Relaxed structures: InGaNAs

Biaxial strain was applied to InGaNAs in the (0001) plane. Positive strain is tensile. Indices refer to the conventional cell of the ordered crystal (R3m). The atoms and the rest of the lattice relaxed, so that the only stress is the imposed one.

InGaNAs (R3m), relaxed in N12 (VASP):
{"group": "R3m", "cell": {"a": 3.717, "c": 37.754}, "sites": [["As", "3a", 0, 0, 0.1873], ["As", "3a", 0, 0, 0.691], ["Ga", "3a", 0, 0, 0.252], ["Ga", "3a", 0, 0, 0.4948], ["In", "3a", 0, 0, 0.7609], ["In", "3a", 0, 0, 0.9886], ["N", "3a", 0, 0, 0.4433], ["N", "3a", 0, 0, 0.9322]]}

InGaNAs (R3m), relaxed in r2SCAN+D4 (our DFT code):
{"group": "R3m", "cell": {"a": 3.723, "c": 37.711}, "sites": [["As", "3a", 0, 0, 0.3091], ["As", "3a", 0, 0, 0.8127], ["Ga", "3a", 0, 0, 0.5047], ["Ga", "3a", 0, 0, 0.7482], ["In", "3a", 0, 0, 0.0115], ["In", "3a", 0, 0, 0.239], ["N", "3a", 0, 0, 0.0683], ["N", "3a", 0, 0, 0.5565]]}

InGaNAs (R3m), relaxed in HSE06 (our DFT code):
{"group": "R3m", "cell": {"a": 3.734, "c": 37.85}, "sites": [["As", "3a", 0, 0, 0.3092], ["As", "3a", 0, 0, 0.8128], ["Ga", "3a", 0, 0, 0.505], ["Ga", "3a", 0, 0, 0.748], ["In", "3a", 0, 0, 0.0114], ["In", "3a", 0, 0, 0.2391], ["N", "3a", 0, 0, 0.0679], ["N", "3a", 0, 0, 0.5566]]}

InGaNAs (R3m), relaxed in LDA (CP2K):
{"group": "R3m", "cell": {"a": 3.7, "c": 37.63}, "sites": [["As", "3a", 0, 0, 0.1874], ["As", "3a", 0, 0, 0.6909], ["Ga", "3a", 0, 0, 0.252], ["Ga", "3a", 0, 0, 0.4953], ["In", "3a", 0, 0, 0.761], ["In", "3a", 0, 0, 0.9884], ["N", "3a", 0, 0, 0.4434], ["N", "3a", 0, 0, 0.9317]]}

InGaNAs (R3m), -1% biaxial strain in the (0001) plane, relaxed in r2SCAN (our DFT code):
{"group": "R3m", "cell": {"a": 3.701, "c": 38.021}, "sites": [["As", "3a", 0, 0, 0.309], ["As", "3a", 0, 0, 0.8125], ["Ga", "3a", 0, 0, 0.5049], ["Ga", "3a", 0, 0, 0.7483], ["In", "3a", 0, 0, 0.0117], ["In", "3a", 0, 0, 0.2391], ["N", "3a", 0, 0, 0.0682], ["N", "3a", 0, 0, 0.5563]]}

InGaNAs (R3m), -1% biaxial strain in the (0001) plane, relaxed in PBEsol (our DFT code):
{"group": "R3m", "cell": {"a": 3.684, "c": 38.114}, "sites": [["As", "3a", 0, 0, 0.1878], ["As", "3a", 0, 0, 0.6911], ["Ga", "3a", 0, 0, 0.2522], ["Ga", "3a", 0, 0, 0.4948], ["In", "3a", 0, 0, 0.7608], ["In", "3a", 0, 0, 0.988], ["N", "3a", 0, 0, 0.4435], ["N", "3a", 0, 0, 0.9318]]}

InGaNAs (R3m), -1% biaxial strain in the (0001) plane, relaxed in r2SCAN+D4 (our DFT code):
{"group": "R3m", "cell": {"a": 3.686, "c": 37.913}, "sites": [["As", "3a", 0, 0, 0.3089], ["As", "3a", 0, 0, 0.8125], ["Ga", "3a", 0, 0, 0.5049], ["Ga", "3a", 0, 0, 0.7483], ["In", "3a", 0, 0, 0.0118], ["In", "3a", 0, 0, 0.2391], ["N", "3a", 0, 0, 0.0683], ["N", "3a", 0, 0, 0.5563]]}

InGaNAs (R3m), -1% biaxial strain in the (0001) plane, relaxed in HSE06 (our DFT code):
{"group": "R3m", "cell": {"a": 3.697, "c": 38.076}, "sites": [["As", "3a", 0, 0, 0.309], ["As", "3a", 0, 0, 0.8125], ["Ga", "3a", 0, 0, 0.5051], ["Ga", "3a", 0, 0, 0.7481], ["In", "3a", 0, 0, 0.0118], ["In", "3a", 0, 0, 0.2391], ["N", "3a", 0, 0, 0.0679], ["N", "3a", 0, 0, 0.5565]]}

InGaNAs (R3m), -1% biaxial strain in the (0001) plane, relaxed in LDA (CP2K):
{"group": "R3m", "cell": {"a": 3.663, "c": 37.866}, "sites": [["As", "3a", 0, 0, 0.1878], ["As", "3a", 0, 0, 0.6911], ["Ga", "3a", 0, 0, 0.252], ["Ga", "3a", 0, 0, 0.495], ["In", "3a", 0, 0, 0.7607], ["In", "3a", 0, 0, 0.9881], ["N", "3a", 0, 0, 0.4436], ["N", "3a", 0, 0, 0.9317]]}

InGaNAs (R3m), -2% biaxial strain in the (0001) plane, relaxed in r2SCAN (our DFT code):
{"group": "R3m", "cell": {"a": 3.664, "c": 38.233}, "sites": [["As", "3a", 0, 0, 0.3088], ["As", "3a", 0, 0, 0.8123], ["Ga", "3a", 0, 0, 0.505], ["Ga", "3a", 0, 0, 0.7484], ["In", "3a", 0, 0, 0.012], ["In", "3a", 0, 0, 0.2393], ["N", "3a", 0, 0, 0.0681], ["N", "3a", 0, 0, 0.5561]]}

InGaNAs (R3m), -2% biaxial strain in the (0001) plane, relaxed in PBEsol (our DFT code):
{"group": "R3m", "cell": {"a": 3.646, "c": 38.369}, "sites": [["As", "3a", 0, 0, 0.3087], ["As", "3a", 0, 0, 0.8118], ["Ga", "3a", 0, 0, 0.5055], ["Ga", "3a", 0, 0, 0.7477], ["In", "3a", 0, 0, 0.0122], ["In", "3a", 0, 0, 0.2396], ["N", "3a", 0, 0, 0.0682], ["N", "3a", 0, 0, 0.5563]]}

InGaNAs (R3m), -2% biaxial strain in the (0001) plane, relaxed in r2SCAN+D4 (our DFT code):
{"group": "R3m", "cell": {"a": 3.649, "c": 38.125}, "sites": [["As", "3a", 0, 0, 0.1878], ["As", "3a", 0, 0, 0.6913], ["Ga", "3a", 0, 0, 0.2516], ["Ga", "3a", 0, 0, 0.495], ["In", "3a", 0, 0, 0.7607], ["In", "3a", 0, 0, 0.9879], ["N", "3a", 0, 0, 0.4439], ["N", "3a", 0, 0, 0.9318]]}

InGaNAs (R3m), -2% biaxial strain in the (0001) plane, relaxed in HSE06 (our DFT code):
{"group": "R3m", "cell": {"a": 3.66, "c": 38.282}, "sites": [["As", "3a", 0, 0, 0.3088], ["As", "3a", 0, 0, 0.8122], ["Ga", "3a", 0, 0, 0.5053], ["Ga", "3a", 0, 0, 0.7482], ["In", "3a", 0, 0, 0.012], ["In", "3a", 0, 0, 0.2392], ["N", "3a", 0, 0, 0.0679], ["N", "3a", 0, 0, 0.5564]]}

InGaNAs (R3m), -2% biaxial strain in the (0001) plane, relaxed in LDA (CP2K):
{"group": "R3m", "cell": {"a": 3.626, "c": 38.151}, "sites": [["As", "3a", 0, 0, 0.3088], ["As", "3a", 0, 0, 0.8118], ["Ga", "3a", 0, 0, 0.5054], ["Ga", "3a", 0, 0, 0.7478], ["In", "3a", 0, 0, 0.0121], ["In", "3a", 0, 0, 0.2397], ["N", "3a", 0, 0, 0.0682], ["N", "3a", 0, 0, 0.5563]]}

InGaNAs (R3m), -3% biaxial strain in the (0001) plane, relaxed in r2SCAN (our DFT code):
{"group": "R3m", "cell": {"a": 3.626, "c": 38.447}, "sites": [["As", "3a", 0, 0, 0.188], ["As", "3a", 0, 0, 0.6914], ["Ga", "3a", 0, 0, 0.2515], ["Ga", "3a", 0, 0, 0.4949], ["In", "3a", 0, 0, 0.7605], ["In", "3a", 0, 0, 0.9877], ["N", "3a", 0, 0, 0.4441], ["N", "3a", 0, 0, 0.9319]]}

InGaNAs (R3m), -3% biaxial strain in the (0001) plane, relaxed in PBEsol (our DFT code):
{"group": "R3m", "cell": {"a": 3.609, "c": 38.578}, "sites": [["As", "3a", 0, 0, 0.1885], ["As", "3a", 0, 0, 0.6915], ["Ga", "3a", 0, 0, 0.2521], ["Ga", "3a", 0, 0, 0.4943], ["In", "3a", 0, 0, 0.7602], ["In", "3a", 0, 0, 0.9875], ["N", "3a", 0, 0, 0.4439], ["N", "3a", 0, 0, 0.9319]]}

InGaNAs (R3m), -3% biaxial strain in the (0001) plane, relaxed in N12 (VASP):
{"group": "R3m", "cell": {"a": 3.605, "c": 38.479}, "sites": [["As", "3a", 0, 0, 0.3085], ["As", "3a", 0, 0, 0.8116], ["Ga", "3a", 0, 0, 0.5058], ["Ga", "3a", 0, 0, 0.7478], ["In", "3a", 0, 0, 0.0123], ["In", "3a", 0, 0, 0.2399], ["N", "3a", 0, 0, 0.0679], ["N", "3a", 0, 0, 0.5562]]}

InGaNAs (R3m), -3% biaxial strain in the (0001) plane, relaxed in r2SCAN+D4 (our DFT code):
{"group": "R3m", "cell": {"a": 3.612, "c": 38.37}, "sites": [["As", "3a", 0, 0, 0.1882], ["As", "3a", 0, 0, 0.6915], ["Ga", "3a", 0, 0, 0.2516], ["Ga", "3a", 0, 0, 0.4948], ["In", "3a", 0, 0, 0.7604], ["In", "3a", 0, 0, 0.9877], ["N", "3a", 0, 0, 0.444], ["N", "3a", 0, 0, 0.9318]]}

InGaNAs (R3m), -3% biaxial strain in the (0001) plane, relaxed in HSE06 (our DFT code):
{"group": "R3m", "cell": {"a": 3.622, "c": 38.474}, "sites": [["As", "3a", 0, 0, 0.1881], ["As", "3a", 0, 0, 0.6914], ["Ga", "3a", 0, 0, 0.2516], ["Ga", "3a", 0, 0, 0.4946], ["In", "3a", 0, 0, 0.7606], ["In", "3a", 0, 0, 0.9877], ["N", "3a", 0, 0, 0.4438], ["N", "3a", 0, 0, 0.9322]]}

InGaNAs (R3m), -3% biaxial strain in the (0001) plane, relaxed in LDA (CP2K):
{"group": "R3m", "cell": {"a": 3.589, "c": 38.354}, "sites": [["As", "3a", 0, 0, 0.3085], ["As", "3a", 0, 0, 0.8115], ["Ga", "3a", 0, 0, 0.5055], ["Ga", "3a", 0, 0, 0.7479], ["In", "3a", 0, 0, 0.0124], ["In", "3a", 0, 0, 0.2399], ["N", "3a", 0, 0, 0.0682], ["N", "3a", 0, 0, 0.5561]]}

InGaNAs (R3m), -3% biaxial strain in the (0001) plane, other dimensions held, relaxed in r2SCAN (our DFT code):
{"group": "R3m", "cell": {"a": 3.626, "c": 37.823}, "sites": [["As", "3a", 0, 0, 0.188], ["As", "3a", 0, 0, 0.6915], ["Ga", "3a", 0, 0, 0.2517], ["Ga", "3a", 0, 0, 0.495], ["In", "3a", 0, 0, 0.7606], ["In", "3a", 0, 0, 0.9879], ["N", "3a", 0, 0, 0.4437], ["N", "3a", 0, 0, 0.9316]]}

InGaNAs (R3m), -3% biaxial strain in the (0001) plane, other dimensions held, relaxed in PBEsol (our DFT code):
{"group": "R3m", "cell": {"a": 3.609, "c": 37.843}, "sites": [["As", "3a", 0, 0, 0.1885], ["As", "3a", 0, 0, 0.6916], ["Ga", "3a", 0, 0, 0.2524], ["Ga", "3a", 0, 0, 0.4945], ["In", "3a", 0, 0, 0.7604], ["In", "3a", 0, 0, 0.9877], ["N", "3a", 0, 0, 0.4435], ["N", "3a", 0, 0, 0.9315]]}

InGaNAs (R3m), -3% biaxial strain in the (0001) plane, other dimensions held, relaxed in r2SCAN+D4 (our DFT code):
{"group": "R3m", "cell": {"a": 3.612, "c": 37.709}, "sites": [["As", "3a", 0, 0, 0.188], ["As", "3a", 0, 0, 0.6916], ["Ga", "3a", 0, 0, 0.2517], ["Ga", "3a", 0, 0, 0.495], ["In", "3a", 0, 0, 0.7606], ["In", "3a", 0, 0, 0.9879], ["N", "3a", 0, 0, 0.4437], ["N", "3a", 0, 0, 0.9315]]}

InGaNAs (R3m), -3% biaxial strain in the (0001) plane, other dimensions held, relaxed in HSE06 (our DFT code):
{"group": "R3m", "cell": {"a": 3.622, "c": 37.84}, "sites": [["As", "3a", 0, 0, 0.188], ["As", "3a", 0, 0, 0.6915], ["Ga", "3a", 0, 0, 0.2519], ["Ga", "3a", 0, 0, 0.4947], ["In", "3a", 0, 0, 0.7607], ["In", "3a", 0, 0, 0.9879], ["N", "3a", 0, 0, 0.4435], ["N", "3a", 0, 0, 0.9319]]}

InGaNAs (R3m), -3% biaxial strain in the (0001) plane, other dimensions held, relaxed in LDA (CP2K):
{"group": "R3m", "cell": {"a": 3.589, "c": 37.626}, "sites": [["As", "3a", 0, 0, 0.3085], ["As", "3a", 0, 0, 0.8116], ["Ga", "3a", 0, 0, 0.5053], ["Ga", "3a", 0, 0, 0.7477], ["In", "3a", 0, 0, 0.0122], ["In", "3a", 0, 0, 0.2398], ["N", "3a", 0, 0, 0.0686], ["N", "3a", 0, 0, 0.5565]]}
